Relaxed structures: Sc2TiInO6

Hydrostatic pressure was applied to Sc2TiInO6. The atoms and the lattice relaxed at each pressure.

Sc2TiInO6 (R3), at 2 GPa, spin-polarized, relaxed in r2SCAN (VASP):
{"group": "R3", "cell": {"a": 5.321, "c": 14.269}, "sites": [["In", "3a", 0, 0, 0.4937], ["O", "9b", 0.01, 0.715, 0.8864], ["O", "9b", 0.0288, 0.3523, 0.0493], ["Sc", "3a", 0, 0, 0.282], ["Sc", "3a", 0, 0, 0.7765], ["Ti", "3a", 0, 0, 0.9868]]}

Sc2TiInO6 (R3), at 2 GPa, spin-polarized, relaxed in PBEsol (VASP):
{"group": "R3", "cell": {"a": 5.309, "c": 14.137}, "sites": [["In", "3a", 0, 0, 0.4957], ["O", "9b", 0.0148, 0.7199, 0.8865], ["O", "9b", 0.0272, 0.3478, 0.0485], ["Sc", "3a", 0, 0, 0.2823], ["Sc", "3a", 0, 0, 0.7764], ["Ti", "3a", 0, 0, 0.9867]]}

Sc2TiInO6 (R3), at 4 GPa, spin-polarized, relaxed in r2SCAN (VASP):
{"group": "R3", "cell": {"a": 5.307, "c": 14.199}, "sites": [["In", "3a", 0, 0, 0.5061], ["O", "9b", 0.0099, 0.3141, 0.6173], ["O", "9b", 0.0485, 0.6767, 0.7803], ["Sc", "3a", 0, 0, 0.2238], ["Sc", "3a", 0, 0, 0.7182], ["Ti", "3a", 0, 0, 0.013]]}

Sc2TiInO6 (R3), at 4 GPa, spin-polarized, relaxed in PBEsol (VASP):
{"group": "R3", "cell": {"a": 5.295, "c": 14.057}, "sites": [["In", "3a", 0, 0, 0.4957], ["O", "9b", 0.0141, 0.7194, 0.8865], ["O", "9b", 0.0279, 0.3484, 0.0487], ["Sc", "3a", 0, 0, 0.282], ["Sc", "3a", 0, 0, 0.7761], ["Ti", "3a", 0, 0, 0.9869]]}

Sc2TiInO6 (R3), at 6 GPa, spin-polarized, relaxed in r2SCAN (VASP):
{"group": "R3", "cell": {"a": 5.294, "c": 14.133}, "sites": [["In", "3a", 0, 0, 0.5059], ["O", "9b", 0.0101, 0.314, 0.6173], ["O", "9b", 0.0486, 0.6767, 0.7803], ["Sc", "3a", 0, 0, 0.224], ["Sc", "3a", 0, 0, 0.7184], ["Ti", "3a", 0, 0, 0.0128]]}

Sc2TiInO6 (R3), at 6 GPa, spin-polarized, relaxed in PBEsol (VASP):
{"group": "R3", "cell": {"a": 5.282, "c": 13.982}, "sites": [["In", "3a", 0, 0, 0.5042], ["O", "9b", 0.0129, 0.3178, 0.6178], ["O", "9b", 0.0524, 0.6804, 0.7802], ["Sc", "3a", 0, 0, 0.2242], ["Sc", "3a", 0, 0, 0.7184], ["Ti", "3a", 0, 0, 0.0129]]}
